Relaxed structures: RuSeTe

Films of RuSeTe were cut with (001), (010) or (100) faces. Each has the bulk's composition, and bare surfaces. Indices refer to the conventional cell of the ordered crystal (P21/c). The in-plane lattice was held at the bulk's, and all atoms relaxed.

RuSeTe (P21/c), relaxed in PBEsol:
{"group": "P2_1/c", "cell": {"a": 6.374, "b": 6.166, "c": 6.381, "beta": 105.0}, "sites": [["Ru", "4e", 0.2398, 0.5083, 0.7458], ["Se", "4e", 0.1383, 0.6305, 0.3596], ["Te", "4e", 0.3544, 0.1299, 0.6433]]}

The (001) surface of RuSeTe (P21/c), 12.3 Å film, relaxed in HSE06:
24
Lattice="6.3798 0 0 0 6.1785 0 0 0 23.5975" pbc="T T F"
Te 2.113 2.278 6.538
Se 5.325 0.782 6.643
Ru 1.156 6.174 7.274
Ru 4.468 2.972 7.351
Se 0.383 3.859 7.792
Te 3.597 5.373 7.796
Te 1.21 0.791 9.621
Se 4.434 2.295 9.613
Ru 0.295 3.116 10.226
Ru 3.587 0.04 10.289
Te 2.718 3.876 10.905
Se 5.865 5.388 10.901
Se 3.588 0.791 12.696
Te 0.355 2.302 12.693
Ru 5.866 6.139 13.309
Ru 2.778 3.063 13.371
Se 5.019 3.884 13.984
Te 1.864 5.387 13.976
Te 5.856 0.805 15.801
Se 2.691 2.32 15.806
Ru 4.985 3.207 16.246
Ru 1.918 0.005 16.323
Se 4.128 5.396 16.954
Te 0.96 3.9 17.06

The (001) surface of RuSeTe (P21/c), 12.3 Å film, relaxed in PBEsol (doubtful: this method may have relaxed the cell to another structure than the given one):
24
Lattice="6.3743 0 0 0 6.1662 0 0 0 23.5975" pbc="T T F"
Te 2.61 2.296 6.533
Se 5.708 0.891 6.709
Ru 1.515 0.068 7.268
Ru 4.894 2.997 7.629
Se 0.747 3.949 7.642
Te 3.92 5.371 7.86
Te 1.319 0.818 9.599
Se 4.476 2.212 9.743
Ru 0.298 3.101 10.158
Ru 3.637 0.021 10.353
Se 5.893 5.353 10.879
Te 2.707 3.881 10.966
Te 0.364 2.285 12.632
Se 3.552 0.813 12.719
Ru 5.808 6.145 13.244
Ru 2.772 3.065 13.44
Se 4.969 3.954 13.855
Te 1.751 5.348 13.998
Te 5.525 0.795 15.737
Se 2.323 2.217 15.956
Ru 4.551 3.17 15.968
Ru 1.555 6.098 16.33
Se 3.737 5.275 16.889
Te 0.46 3.87 17.064

The (001) surface of RuSeTe (P21/c), 12.3 Å film, relaxed in r2SCAN:
24
Lattice="6.435 0 0 0 6.222 0 0 0 23.5975" pbc="T T F"
Te 2.272 2.28 6.497
Se 5.494 0.815 6.626
Ru 1.261 0.02 7.26
Ru 4.602 2.98 7.372
Se 0.479 3.916 7.728
Te 3.712 5.395 7.772
Te 1.271 0.813 9.607
Se 4.515 2.282 9.612
Ru 0.312 3.13 10.211
Ru 3.64 0.032 10.287
Te 2.743 3.914 10.917
Se 5.921 5.409 10.901
Se 3.613 0.813 12.697
Te 0.357 2.308 12.68
Ru 5.895 6.19 13.31
Ru 2.788 3.092 13.387
Se 5.02 3.94 13.985
Te 1.829 5.409 13.991
Te 5.823 0.827 15.826
Se 2.621 2.306 15.869
Ru 4.933 3.242 16.225
Ru 1.838 6.202 16.338
Se 4.041 5.407 16.971
Te 0.827 3.942 17.1

The (010) surface of RuSeTe (P21/c), 12.3 Å film, relaxed in HSE06:
24
Lattice="6.3895 0.0084 0 -1.6442 6.1642 0 0 0 23.8591" pbc="T T F"
Te 0.381 2.15 6.47
Se 2.683 5.304 6.557
Ru 4.4 1.459 7.436
Ru 0.425 4.655 7.353
Se 2.047 0.873 8.086
Te 4.398 4.001 8.052
Se 5.232 0.892 9.584
Te 1.193 3.997 9.613
Ru 1.154 1.502 10.341
Ru 3.55 4.702 10.419
Te 3.526 2.192 11.168
Se -0.516 5.308 11.172
Te 0.331 2.188 12.691
Se 2.679 5.312 12.687
Ru 0.355 4.698 13.44
Ru 4.349 1.506 13.518
Te 4.388 4.002 14.247
Se 2.037 0.888 14.275
Se 5.242 0.878 15.773
Te 1.203 3.997 15.807
Ru 1.205 1.455 16.423
Ru 3.619 4.659 16.506
Se -0.512 5.3 17.302
Te 3.576 2.155 17.39

The (010) surface of RuSeTe (P21/c), 12.3 Å film, relaxed in PBEsol:
24
Lattice="6.3814 0.0006 0 -1.6497 6.1571 0 0 0 23.8591" pbc="T T F"
Te 0.32 2.192 6.442
Se 2.624 5.333 6.539
Ru 0.43 4.65 7.359
Ru 4.403 1.434 7.458
Se 2.068 0.856 8.098
Te 4.407 3.97 8.06
Se 5.257 0.857 9.563
Te 1.208 3.972 9.599
Ru 1.158 1.484 10.332
Ru 3.545 4.694 10.428
Te 3.511 2.192 11.191
Se -0.541 5.313 11.197
Te 0.321 2.191 12.668
Se 2.65 5.313 12.662
Ru 0.354 4.693 13.431
Ru 4.349 1.484 13.527
Se 2.067 0.857 14.296
Te 4.399 3.972 14.261
Se 5.259 0.856 15.761
Te 1.217 3.97 15.799
Ru 1.212 1.434 16.401
Ru 3.621 4.65 16.5
Se -0.567 5.333 17.32
Te 3.51 2.192 17.417

The (010) surface of RuSeTe (P21/c), 12.3 Å film, relaxed in r2SCAN:
24
Lattice="6.4444 -0.0198 0 -1.6856 6.2104 0 0 0 23.8591" pbc="T T F"
Te 0.334 2.193 6.41
Se 2.654 5.349 6.508
Ru 0.421 4.676 7.331
Ru 4.444 1.436 7.418
Te 4.433 3.994 8.022
Se 2.071 0.864 8.061
Se 5.287 0.863 9.552
Te 1.2 4.006 9.587
Ru 1.16 1.504 10.329
Ru 3.561 4.713 10.404
Te 3.537 2.196 11.177
Se -0.55 5.35 11.182
Te 0.315 2.206 12.683
Se 2.672 5.34 12.677
Ru 4.382 1.494 13.53
Ru 0.339 4.723 13.456
Se 2.065 0.872 14.308
Te 4.422 3.996 14.272
Se 5.294 0.854 15.798
Te 1.211 4.004 15.838
Ru 1.222 1.446 16.441
Ru 3.643 4.666 16.528
Te 3.556 2.183 17.449
Se -0.568 5.359 17.351

The (100) surface of RuSeTe (P21/c), 12.3 Å film, relaxed in HSE06:
24
Lattice="6.1785 0 0 0 6.3896 0 0 0 23.5213" pbc="T T F"
Te 5.404 1.308 6.545
Te 3.864 4.503 6.545
Ru 3.095 0.43 7.342
Ru 6.172 3.625 7.342
Se 2.297 2.775 7.791
Se 0.792 5.97 7.791
Se 3.888 0.423 9.552
Se 5.38 3.618 9.552
Ru 3.142 2.709 10.165
Ru 6.126 5.904 10.165
Te 0.789 1.89 10.847
Te 2.3 5.084 10.847
Te 3.878 2.738 12.674
Te 5.39 5.933 12.674
Ru 0.053 1.918 13.357
Ru 3.037 5.113 13.357
Se 2.29 1.009 13.969
Se 0.799 4.204 13.969
Se 5.386 1.853 15.73
Se 3.882 5.048 15.73
Ru 3.083 1.003 16.179
Ru 0.006 4.197 16.179
Te 0.775 0.125 16.976
Te 2.315 3.319 16.976

The (100) surface of RuSeTe (P21/c), 12.3 Å film, relaxed in PBEsol (doubtful: this method may have relaxed the cell to another structure than the given one):
24
Lattice="6.1662 0 0 0 6.3814 0 0 0 23.5213" pbc="T T F"
Te 5.308 2.096 6.561
Te 3.941 5.287 6.561
Ru 3.113 1.163 7.623
Ru 6.136 4.354 7.623
Se 0.85 0.241 7.769
Se 2.233 3.432 7.769
Se 3.956 0.541 9.645
Se 5.293 3.731 9.645
Ru 3.121 2.778 10.106
Ru 6.129 5.969 10.106
Te 0.797 1.93 10.893
Te 2.287 5.121 10.893
Te 3.88 2.691 12.628
Te 5.37 5.882 12.628
Ru 0.038 1.843 13.416
Ru 3.046 5.034 13.416
Se 2.21 0.89 13.877
Se 0.873 4.081 13.877
Se 5.316 1.19 15.753
Se 3.933 4.38 15.753
Ru 3.053 0.268 15.898
Ru 0.03 3.459 15.898
Te 2.225 2.526 16.96
Te 0.858 5.716 16.96

The (100) surface of RuSeTe (P21/c), 12.3 Å film, relaxed in r2SCAN:
24
Lattice="6.222 0 0 0 6.4444 0 0 0 23.5213" pbc="T T F"
Te 5.421 1.513 6.515
Te 3.912 4.735 6.515
Ru 3.143 0.583 7.366
Ru 6.19 3.805 7.366
Se 2.283 2.945 7.741
Se 0.828 6.167 7.741
Se 3.949 0.485 9.548
Se 5.384 3.708 9.548
Ru 3.162 2.755 10.153
Ru 6.171 5.978 10.153
Te 0.807 1.914 10.858
Te 2.304 5.136 10.858
Te 3.918 2.754 12.663
Te 5.415 5.976 12.663
Ru 0.051 1.912 13.368
Ru 3.06 5.134 13.368
Se 2.273 0.959 13.973
Se 0.838 4.182 13.973
Se 5.394 1.722 15.78
Se 3.939 4.944 15.78
Ru 3.079 0.862 16.155
Ru 0.032 4.084 16.155
Te 2.31 3.154 17.006
Te 0.801 6.376 17.006
